SnHg5S3TeSe2 (Cm)

SnHg5S3TeSe2 was built from SnGe5S3Te3 (Cm; itself made from GeTe by substitution) by replacing Ge by Pb, then replacing 66.7% of the Te by Se in an ordered pattern, then replacing Pb by Hg.

How was it computed?
Structure relaxed by r2SCAN in the program VASP. Relaxed separately: PBEsol (VASP) and the machine-learned potential PET-OMat-S.

Computing times, on virtual CPUs of a shared Intel Xeon server
Method | k-points | One run
r2SCAN (VASP) | 8×5×8 | not given
r2SCAN (GPAW) | 8×5×8 | 39 min on 8 CPUs
PBEsol (VASP) | 8×5×8 | not given
LAK (VASP) | 8×5×8 | not given
HLE17 (VASP) | 8×5×8 | not given
HSE06 (VASP) | 4×3×4 | not given
PET-OMat-S | n/a | under 1 s on 1 CPU
One run is the wall time to compute the 12-atom cell from scratch, at fixed geometry with those k-points, plus any analysis of its bands, orbitals and charges, which differs between methods.

A machine-learned potential finds that this structure, once disturbed, distorts and gains at least 27 meV per atom. The formation energy's elemental references include the S8 molecule. The density of states is a broadened average over interpolated bands, and can be 20% or more from the value at the Fermi level itself.

Where are the atoms?
The crystal is monoclinic (Cm). Its primitive cell in extended XYZ format, in Å:
12
Lattice="0 4.0393 0 -2.2408 0 7.2529 10.399 -2.0196 0.0786" pbc="T T T"
S -0.058 0 5.311
S 6.783 0 6.159
S 4.787 0 1.207
Hg 8.134 2.02 7.239
Hg 6.968 0 0.166
Hg -1.153 2.02 3.901
Hg 2.283 0 3.67
Hg 5.827 2.02 3.733
Sn 1.347 2.02 7.045
Se 3.63 2.02 4.98
Se 8.004 2.02 2.486
Te 1.277 2.02 1.717

What does the calculation predict?
Method | Formation energy (eV/atom) | Volume per atom (Å³) | Density of states within 0.4 eV of E_F (states/eV per atom)
r2SCAN | −0.171 | 25.45 | 0.20
PBEsol | −0.157 | 23.89 | 0.22
PET-OMat-S | −0.118 | 26.67 | n/a

It has no band gap in r2SCAN. In GPAW, r2SCAN gives a formation energy of −0.213 eV/atom.

What is known of its stability?
At 0 K, PET-OMat-S finds it unstable, with imaginary vibration at the zone centre (down to 93i cm⁻¹).